Relaxed structures: ZrTi5Ga2O2

In ZrTi5Ga2O2, every Zr atom was replaced by Sn or Hf. Each began in the structure of ZrTi5Ga2O2, and the atoms and the lattice relaxed within its symmetry.

ZrTi5Ga2O2 (Amm2), relaxed in HSE12s:
{"group": "Amm2", "cell": {"a": 8.51, "b": 3.078, "c": 10.555}, "sites": [["Ga", "2a", 0, 0, 0.2432], ["Ga", "2b", 0.5, 0, 0.7489], ["O", "4c", 0.2608, 0, 0.0004], ["Ti", "2b", 0.5, 0, 0.0413], ["Ti", "4c", 0.2255, 0, 0.6323], ["Ti", "4c", 0.2866, 0, 0.3691], ["Zr", "2a", 0, 0, 0.963]]}

Ti5SnGa2O2 (Amm2), relaxed in PBEsol:
{"group": "Amm2", "cell": {"a": 9.228, "b": 2.955, "c": 10.615}, "sites": [["Ga", "2a", 0, 0, 0.1884], ["Ga", "2b", 0.5, 0, 0.7673], ["O", "4c", 0.2922, 0, 0.0143], ["Sn", "2a", 0, 0, 0.9203], ["Ti", "2b", 0.5, 0, 0.0557], ["Ti", "4c", 0.2396, 0, 0.641], ["Ti", "4c", 0.2827, 0, 0.3788]]}

Ti5SnGa2O2 (Amm2), relaxed in HSE06:
{"group": "Amm2", "cell": {"a": 9.326, "b": 2.934, "c": 10.739}, "sites": [["Ga", "2a", 0, 0, 0.1804], ["Ga", "2b", 0.5, 0, 0.7695], ["O", "4c", 0.2956, 0, 0.0167], ["Sn", "2a", 0, 0, 0.9141], ["Ti", "2b", 0.5, 0, 0.0587], ["Ti", "4c", 0.243, 0, 0.6441], ["Ti", "4c", 0.2803, 0, 0.3779]]}

Ti5SnGa2O2 (Amm2), relaxed in HSE12s:
{"group": "Amm2", "cell": {"a": 9.335, "b": 2.923, "c": 10.732}, "sites": [["Ga", "2a", 0, 0, 0.1798], ["Ga", "2b", 0.5, 0, 0.7697], ["O", "4c", 0.2965, 0, 0.0171], ["Sn", "2a", 0, 0, 0.9139], ["Ti", "2b", 0.5, 0, 0.0585], ["Ti", "4c", 0.2438, 0, 0.6441], ["Ti", "4c", 0.28, 0, 0.3778]]}

HfTi5Ga2O2 (Amm2), relaxed in PBEsol:
{"group": "Amm2", "cell": {"a": 8.356, "b": 3.137, "c": 10.398}, "sites": [["Ga", "2a", 0, 0, 0.2434], ["Ga", "2b", 0.5, 0, 0.749], ["Hf", "2a", 0, 0, 0.958], ["O", "4c", 0.2581, 0, 0.0007], ["Ti", "2b", 0.5, 0, 0.0445], ["Ti", "4c", 0.2178, 0, 0.6308], ["Ti", "4c", 0.2932, 0, 0.371]]}

HfTi5Ga2O2 (Amm2), relaxed in HSE06:
{"group": "Amm2", "cell": {"a": 8.384, "b": 3.145, "c": 10.457}, "sites": [["Ga", "2a", 0, 0, 0.2433], ["Ga", "2b", 0.5, 0, 0.7487], ["Hf", "2a", 0, 0, 0.9569], ["O", "4c", 0.2583, 0, 0.0006], ["Ti", "2b", 0.5, 0, 0.0457], ["Ti", "4c", 0.2188, 0, 0.6316], ["Ti", "4c", 0.2928, 0, 0.3705]]}

HfTi5Ga2O2 (Amm2), relaxed in HSE12s:
{"group": "Amm2", "cell": {"a": 8.462, "b": 3.078, "c": 10.552}, "sites": [["Ga", "2a", 0, 0, 0.2444], ["Ga", "2b", 0.5, 0, 0.748], ["Hf", "2a", 0, 0, 0.9618], ["O", "4c", 0.2589, 0, 0.0005], ["Ti", "2b", 0.5, 0, 0.0413], ["Ti", "4c", 0.2233, 0, 0.633], ["Ti", "4c", 0.2878, 0, 0.3687]]}
